Relaxed structures: Li2RhPtGa4

Films of Li2RhPtGa4 with (10-10) faces were cut to different thicknesses. Each has the bulk's composition, and bare surfaces. Indices refer to the conventional cell of the ordered crystal (R-3m). On the cubic axes of the simpler crystal in which Rh and Pt aren't told apart, (10-10) is of the type {211}. The in-plane lattice was held at the bulk's, and all atoms relaxed.

The (10-10) surface of Li2RhPtGa4 (R-3m), 3.8 Å film, relaxed in PBE:
24
Lattice="21.3053 0 0 0 4.3339 0 0 0 15.5022" pbc="T T F"
Ga 12.25 2.167 5.844
Ga 1.452 2.167 5.894
Li 8.747 2.167 6.071
Li 19.349 2.167 6.08
Ga 6.01 2.167 6.817
Ga 16.572 2.167 6.822
Rh 14.061 2.167 7.525
Pt 3.382 2.167 7.555
Ga 4.573 0 7.726
Li 12.4 0 7.74
Ga 20.362 0 7.741
Li 1.803 0 7.762
Rh 7.102 0 7.751
Ga 9.63 0 7.776
Ga 15.147 0 7.761
Pt 17.754 0 7.751
Pt 10.822 2.167 7.947
Rh 0.142 2.167 7.977
Ga 8.193 2.167 8.685
Ga 18.937 2.167 8.681
Li 5.456 2.167 9.431
Li 16.16 2.167 9.422
Ga 12.751 2.167 9.608
Ga 1.953 2.167 9.659

The (10-10) surface of Li2RhPtGa4 (R-3m), 5.0 Å film, relaxed in PBE:
32
Lattice="21.3053 0 0 0 4.3339 0 0 0 16.7532" pbc="T T F"
Li 12.885 0 6.112
Li 19.48 2.167 6.182
Ga 0.932 2.167 6.648
Li 8.887 2.167 6.587
Ga 16.752 2.167 6.689
Ga 6.232 2.167 6.759
Pt 3.514 2.167 6.863
Ga 15.325 0 7.114
Ga 11.697 2.167 7.191
Pt 18.048 0 7.315
Rh 14.187 2.167 7.361
Ga 4.662 0 7.461
Ga 20.588 0 7.48
Li 2.073 0 7.555
Rh 7.225 0 7.705
Ga 9.777 0 7.857
Ga 18.63 2.167 8.896
Rh 21.182 2.167 9.048
Li 5.029 2.167 9.199
Ga 2.44 2.167 9.292
Ga 7.819 2.167 9.273
Rh 14.22 0 9.393
Pt 10.359 2.167 9.438
Ga 16.71 0 9.562
Ga 13.082 2.167 9.64
Pt 3.587 0 9.891
Ga 0.869 0 9.994
Ga 6.17 0 10.105
Ga 11.655 0 10.064
Li 19.52 0 10.166
Li 8.927 0 10.571
Li 15.522 2.167 10.641

The (10-10) surface of Li2RhPtGa4 (R-3m), 6.3 Å film, relaxed in PBE:
40
Lattice="21.3053 0 0 0 4.3339 0 0 0 18.0043" pbc="T T F"
Li 8.941 2.167 6.117
Li 19.47 2.167 6.188
Ga 6.22 2.167 6.322
Ga 11.771 2.167 6.446
Ga 0.952 2.167 6.48
Ga 16.723 2.167 6.531
Pt 3.471 2.167 6.852
Rh 14.225 2.167 7.038
Ga 4.689 0 7.105
Rh 7.214 0 7.453
Pt 17.883 0 7.541
Ga 9.81 0 7.595
Ga 20.509 0 7.687
Li 2.031 0 7.791
Li 12.536 0 7.908
Ga 15.157 0 7.943
Ga 7.989 2.167 8.689
Li 5.252 2.167 8.83
Ga 18.715 2.167 8.781
Rh 0 2.167 9.002
Pt 10.653 2.167 9.002
Ga 2.59 2.167 9.223
Li 16.054 2.167 9.175
Ga 13.316 2.167 9.315
Ga 6.148 0 10.061
Li 8.769 0 10.096
Li 19.274 0 10.214
Ga 0.796 0 10.318
Ga 11.495 0 10.409
Pt 3.422 0 10.464
Rh 14.091 0 10.552
Ga 16.616 0 10.9
Rh 7.08 2.167 10.967
Pt 17.834 2.167 11.152
Ga 4.582 2.167 11.474
Ga 20.354 2.167 11.524
Ga 9.534 2.167 11.559
Ga 15.086 2.167 11.682
Li 1.835 2.167 11.816
Li 12.364 2.167 11.888
